Relaxed structures: HfTiTe4

In HfTiTe4, one Hf atom in 4 was replaced by Sc, Nb or In. All runs used one cell of 24 atoms, in which the atoms and the lattice relaxed.

HfTiTe4 (Imma), relaxed in r2SCAN:
{"group": "Imma", "cell": {"a": 7.947, "b": 8.098, "c": 11.305}, "sites": [["Hf", "4a", 0, 0, 0], ["Te", "8h", 0, 0.0058, 0.2541], ["Te", "8i", 0.2424, 0.25, 0.4986], ["Ti", "4c", 0.25, 0.25, 0.25]]}

HfTiTe4 (Imma), relaxed in PBEsol:
{"group": "Imma", "cell": {"a": 7.734, "b": 7.877, "c": 11.008}, "sites": [["Hf", "4a", 0, 0, 0], ["Te", "8h", 0, 0.0016, 0.7419], ["Te", "8i", 0.234, 0.25, 0.5021], ["Ti", "4c", 0.25, 0.25, 0.25]]}

HfTiTe4 (Imma), relaxed in HSE06:
{"group": "Imma", "cell": {"a": 7.923, "b": 8.069, "c": 11.259}, "sites": [["Hf", "4a", 0, 0, 0], ["Te", "8h", 0, 0.0064, 0.2552], ["Te", "8i", 0.241, 0.25, 0.4982], ["Ti", "4c", 0.25, 0.25, 0.25]]}

HfTiTe4 (Imma), relaxed in HISS:
{"group": "Imma", "cell": {"a": 7.934, "b": 8.077, "c": 11.28}, "sites": [["Hf", "4a", 0, 0, 0], ["Te", "8h", 0, 0.0075, 0.2546], ["Te", "8i", 0.2422, 0.25, 0.4974], ["Ti", "4c", 0.25, 0.25, 0.25]]}

Sc substituting for Hf in HfTiTe4 (Imma), 1 in 4, relaxed in r2SCAN:
{"group": "P2/m", "cell": {"a": 8.122, "b": 7.91, "c": 11.346, "beta": 90.64}, "sites": [["Hf", "1a", 0, 0, 0], ["Hf", "1f", 0, 0.5, 0.5], ["Hf", "1h", 0.5, 0.5, 0.5], ["Sc", "1d", 0.5, 0, 0], ["Te", "2m", 0.0037, 0, 0.2535], ["Te", "2m", 0.4907, 0, 0.2564], ["Te", "2n", 0.0044, 0.5, 0.2471], ["Te", "2n", 0.4928, 0.5, 0.2465], ["Te", "4o", 0.2471, 0.2594, 0.0036], ["Te", "4o", 0.25, 0.2422, 0.498], ["Ti", "4o", 0.2496, 0.2481, 0.2475]]}

Sc substituting for Hf in HfTiTe4 (Imma), 1 in 4, relaxed in PBEsol:
{"group": "P2/m", "cell": {"a": 7.897, "b": 7.716, "c": 11.041, "beta": 90.71}, "sites": [["Hf", "1a", 0, 0, 0], ["Hf", "1f", 0, 0.5, 0.5], ["Hf", "1h", 0.5, 0.5, 0.5], ["Sc", "1d", 0.5, 0, 0], ["Te", "2m", 0.0033, 0, 0.7425], ["Te", "2m", 0.4981, 0, 0.2598], ["Te", "2n", 0.003, 0.5, 0.7572], ["Te", "2n", 0.4998, 0.5, 0.2424], ["Te", "4o", 0.2479, 0.2669, 0.0002], ["Te", "4o", 0.2501, 0.2341, 0.5019], ["Ti", "4o", 0.2493, 0.2487, 0.2487]]}

Sc substituting for Hf in HfTiTe4 (Imma), 1 in 4, relaxed in HSE06:
{"group": "P2/m", "cell": {"a": 8.101, "b": 7.866, "c": 11.292, "beta": 90.73}, "sites": [["Hf", "1a", 0, 0, 0], ["Hf", "1f", 0, 0.5, 0.5], ["Hf", "1h", 0.5, 0.5, 0.5], ["Sc", "1d", 0.5, 0, 0], ["Te", "2m", 0.0041, 0, 0.2547], ["Te", "2m", 0.4903, 0, 0.2573], ["Te", "2n", 0.0046, 0.5, 0.2459], ["Te", "2n", 0.4925, 0.5, 0.2452], ["Te", "4o", 0.2473, 0.261, 0.0039], ["Te", "4o", 0.2501, 0.2404, 0.4978], ["Ti", "4o", 0.2495, 0.2482, 0.2475]]}

Sc substituting for Hf in HfTiTe4 (Imma), 1 in 4, relaxed in HISS:
{"group": "P2/m", "cell": {"a": 8.101, "b": 7.88, "c": 11.291, "beta": 90.71}, "sites": [["Hf", "1a", 0, 0, 0], ["Hf", "1f", 0, 0.5, 0.5], ["Hf", "1h", 0.5, 0.5, 0.5], ["Sc", "1d", 0.5, 0, 0], ["Te", "2m", 0.0053, 0, 0.2545], ["Te", "2m", 0.4892, 0, 0.257], ["Te", "2n", 0.0056, 0.5, 0.2461], ["Te", "2n", 0.4917, 0.5, 0.2454], ["Te", "4o", 0.2472, 0.2599, 0.0044], ["Te", "4o", 0.25, 0.2416, 0.4973], ["Ti", "4o", 0.2495, 0.2482, 0.2477]]}

Nb substituting for Hf in HfTiTe4 (Imma), 1 in 4, relaxed in r2SCAN:
{"group": "P2/m", "cell": {"a": 7.997, "b": 7.947, "c": 11.234, "beta": 91.07}, "sites": [["Hf", "1a", 0, 0, 0], ["Hf", "1f", 0, 0.5, 0.5], ["Hf", "1h", 0.5, 0.5, 0.5], ["Nb", "1d", 0.5, 0, 0], ["Te", "2m", 0.0056, 0, 0.7454], ["Te", "2m", 0.4998, 0, 0.2504], ["Te", "2n", 0.0074, 0.5, 0.7558], ["Te", "2n", 0.4994, 0.5, 0.7562], ["Te", "4o", 0.2504, 0.2408, 0.5024], ["Te", "4o", 0.2546, 0.256, 0.0013], ["Ti", "4o", 0.2539, 0.2489, 0.7531]]}

Nb substituting for Hf in HfTiTe4 (Imma), 1 in 4, relaxed in PBEsol:
{"group": "P2/m", "cell": {"a": 7.769, "b": 7.741, "c": 10.946, "beta": 91.19}, "sites": [["Hf", "1a", 0, 0, 0], ["Hf", "1f", 0, 0.5, 0.5], ["Hf", "1h", 0.5, 0.5, 0.5], ["Nb", "1d", 0.5, 0, 0], ["Te", "2m", 0.0026, 0, 0.2586], ["Te", "2m", 0.4915, 0, 0.2543], ["Te", "2n", 0.001, 0.5, 0.7598], ["Te", "2n", 0.4934, 0.5, 0.2395], ["Te", "4o", 0.2504, 0.2324, 0.4999], ["Te", "4o", 0.2547, 0.2642, 0.0055], ["Ti", "4o", 0.2544, 0.2473, 0.7543]]}

Nb substituting for Hf in HfTiTe4 (Imma), 1 in 4, relaxed in HSE06:
{"group": "P2/m", "cell": {"a": 7.941, "b": 7.909, "c": 11.173, "beta": 91.19}, "sites": [["Hf", "1a", 0, 0, 0], ["Hf", "1f", 0, 0.5, 0.5], ["Hf", "1h", 0.5, 0.5, 0.5], ["Nb", "1d", 0.5, 0, 0], ["Te", "2m", 0.0053, 0, 0.7442], ["Te", "2m", 0.4992, 0, 0.2504], ["Te", "2n", 0.0075, 0.5, 0.7572], ["Te", "2n", 0.4998, 0.5, 0.7577], ["Te", "4o", 0.2504, 0.2386, 0.5027], ["Te", "4o", 0.2558, 0.2574, 0.0011], ["Ti", "4o", 0.2539, 0.2488, 0.7532]]}

Nb substituting for Hf in HfTiTe4 (Imma), 1 in 4, relaxed in HISS:
{"group": "P2/m", "cell": {"a": 7.949, "b": 7.928, "c": 11.202, "beta": 91.1}, "sites": [["Hf", "1a", 0, 0, 0], ["Hf", "1f", 0, 0.5, 0.5], ["Hf", "1h", 0.5, 0.5, 0.5], ["Nb", "1d", 0.5, 0, 0], ["Te", "2m", 0.0067, 0, 0.7449], ["Te", "2m", 0.4993, 0, 0.7505], ["Te", "2n", 0.0083, 0.5, 0.7565], ["Te", "2n", 0.4982, 0.5, 0.7568], ["Te", "4o", 0.2503, 0.24, 0.5033], ["Te", "4o", 0.2559, 0.2558, 0.9997], ["Ti", "4o", 0.2534, 0.2493, 0.7525]]}

In substituting for Hf in HfTiTe4 (Imma), 1 in 4, relaxed in r2SCAN:
{"group": "P2/m", "cell": {"a": 8.204, "b": 7.876, "c": 11.413, "beta": 91.74}, "sites": [["Hf", "1a", 0, 0, 0], ["Hf", "1f", 0, 0.5, 0.5], ["Hf", "1h", 0.5, 0.5, 0.5], ["In", "1d", 0.5, 0, 0], ["Te", "2m", 0.0034, 0, 0.7475], ["Te", "2m", 0.479, 0, 0.2605], ["Te", "2n", 0.0024, 0.5, 0.7519], ["Te", "2n", 0.4851, 0.5, 0.248], ["Te", "4o", 0.2417, 0.2625, 0.0097], ["Te", "4o", 0.25, 0.2428, 0.5008], ["Ti", "4o", 0.2413, 0.2491, 0.2539]]}

In substituting for Hf in HfTiTe4 (Imma), 1 in 4, relaxed in PBEsol:
{"group": "P2/m", "cell": {"a": 7.992, "b": 7.686, "c": 11.114, "beta": 92.41}, "sites": [["Hf", "1a", 0, 0, 0], ["Hf", "1f", 0, 0.5, 0.5], ["Hf", "1h", 0.5, 0.5, 0.5], ["In", "1d", 0.5, 0, 0], ["Te", "2m", 0.0131, 0, 0.7443], ["Te", "2m", 0.481, 0, 0.265], ["Te", "2n", 0.0129, 0.5, 0.756], ["Te", "2n", 0.4888, 0.5, 0.2438], ["Te", "4o", 0.2402, 0.2714, 0.0092], ["Te", "4o", 0.2506, 0.2353, 0.5069], ["Ti", "4o", 0.2377, 0.2505, 0.2577]]}

In substituting for Hf in HfTiTe4 (Imma), 1 in 4, relaxed in HSE06:
{"group": "P2/m", "cell": {"a": 8.189, "b": 7.827, "c": 11.366, "beta": 91.76}, "sites": [["Hf", "1a", 0, 0, 0], ["Hf", "1f", 0, 0.5, 0.5], ["Hf", "1h", 0.5, 0.5, 0.5], ["In", "1d", 0.5, 0, 0], ["Te", "2m", 0.002, 0, 0.7464], ["Te", "2m", 0.479, 0, 0.2613], ["Te", "2n", 0.0016, 0.5, 0.7532], ["Te", "2n", 0.4851, 0.5, 0.247], ["Te", "4o", 0.2423, 0.2637, 0.0097], ["Te", "4o", 0.25, 0.2409, 0.5002], ["Ti", "4o", 0.2418, 0.2493, 0.2535]]}

In substituting for Hf in HfTiTe4 (Imma), 1 in 4, relaxed in HISS:
{"group": "P2/m", "cell": {"a": 8.179, "b": 7.836, "c": 11.357, "beta": 91.52}, "sites": [["Hf", "1a", 0, 0, 0], ["Hf", "1f", 0, 0.5, 0.5], ["Hf", "1h", 0.5, 0.5, 0.5], ["In", "1d", 0.5, 0, 0], ["Te", "2m", 0.0002, 0, 0.2536], ["Te", "2m", 0.4803, 0, 0.2601], ["Te", "2n", 0.0003, 0.5, 0.247], ["Te", "2n", 0.4857, 0.5, 0.2469], ["Te", "4o", 0.2432, 0.2623, 0.0091], ["Te", "4o", 0.25, 0.2418, 0.499], ["Ti", "4o", 0.2431, 0.2492, 0.2524]]}
